Monoclinic Zn5Se4Te from first principles

This crystal was built from Pb5Se4Te (C2/m; itself made from PbSe by substitution) by replacing Pb by Zn.

r2SCAN: meta-GGA DFT (our DFT code), gave the structure
PBEsol: plane-wave DFT (Quantum ESPRESSO), relaxed for itself
rev-vdW-DF2: plane-wave DFT (VASP), at the r2SCAN geometry

Computing times, on virtual CPUs of a shared AMD EPYC server
Method | k-points | One run
r2SCAN (our DFT code) | 9×9×9 | 2.1 min on 2 CPUs
r2SCAN (VASP) | 9×9×9 | not given
PBEsol (Quantum ESPRESSO) | 9×9×9 | not given
rev-vdW-DF2 (VASP) | 9×9×9 | not given
MVS (VASP) | 9×9×9 | not given
HSE06 (our DFT code) | 9×9×9 | 75 s on 16 CPUs
HISS+SOC (our DFT code) | 5×5×5 | 3.2 min on 16 CPUs
One run is the wall time to compute the 10-atom cell from scratch, at fixed geometry with those k-points, plus any analysis of its bands, orbitals and charges, which differs between methods.

A machine-learned potential finds that this structure, once disturbed, distorts and gains at least 107 meV per atom. The density of states is a broadened average over interpolated bands, and can be 20% or more from the value at the Fermi level itself.

Monoclinic, C2/m (No. 12), with a = 12.862 Å, b = 3.798 Å, c = 9.459 Å, β = 119.6°
Se 4i (0.3921, 0, 0.080), 4i (0.1912, 0, 0.294)
Te 2c (0, 0, 1/2)
Zn 2a (0, 0, 0), 4i (0.8039, 0, 0.180), 4i (0.3762, 0, 0.593)

Property | Method and value
Formation energy (eV/atom) | r2SCAN gives −0.468, PBEsol gives −0.356
Volume per atom (Å³) | r2SCAN gives 20.09, PBEsol gives 19.26
Density of states at E_F (states/eV per atom) | r2SCAN gives 0.11, PBEsol gives 0.24, rev-vdW-DF2 gives 0.20

It has no band gap in r2SCAN, and the states at the Fermi level are mainly Te p, Se p and Zn s. It has none in HSE06 either.

A sample of this composition has been made, with a cell that fits F-43m (Suthagar et al., 2012).